Tetragonal EuAgNiP2 from first principles

EuAgNiP2 was built from BaAgNiP2 (I-4m2; itself made from BaNi2As2 by substitution) by replacing Ba by Eu.

Structure relaxed by PBEsol in the program VASP.

Computing times, on virtual CPUs of a shared server
Method | k-points | One run
PBEsol (VASP) | 10×10×10 | 6.8 min on 4 CPUs
One run is the wall time to compute the 5-atom cell from scratch, at fixed geometry with those k-points, plus any analysis of its bands, orbitals and charges, which differs between methods.

The density of states is a broadened average over interpolated bands, and can be 20% or more from the value at the Fermi level itself. The orbitals' densities at the program's own Fermi level add up to more than the PBEsol density of states. Two such values in three are over 10% too low, and some by half. The formation energy's elemental references include orthorhombic P. PBEsol: Without U the 4f levels lie too near the Fermi level. Bulk EuAgNiP2 was computed with parallel spins. At its relaxed geometry under PBEsol, the lower of two antiparallel starts ends within 15 meV per magnetic atom, so the true order is left open.

The crystal is tetragonal (I-4m2). Its primitive cell in extended XYZ format, in Å:
5
Lattice="-4.0174 0 0 0 4.0174 0 2.0087 -2.0087 -4.997" pbc="T T T"
P -2.009 2.009 -1.131
P 0 0 -3.866
Ni -2.009 0 -2.499
Ag 0 2.009 -2.499
Eu 0 0 0

Formation energy (eV/atom): PBEsol gives −0.680
Spin moment per atom (μB): PBEsol gives 1.35
Volume per atom (Å³): PBEsol gives 16.13
Density of states at E_F (states/eV per atom): PBEsol gives 0.61

It has no band gap in PBEsol, and the states at the Fermi level are mainly Eu f. The machine-learned potential SevenNet-0 has no result, as it relaxes the parent to another structure.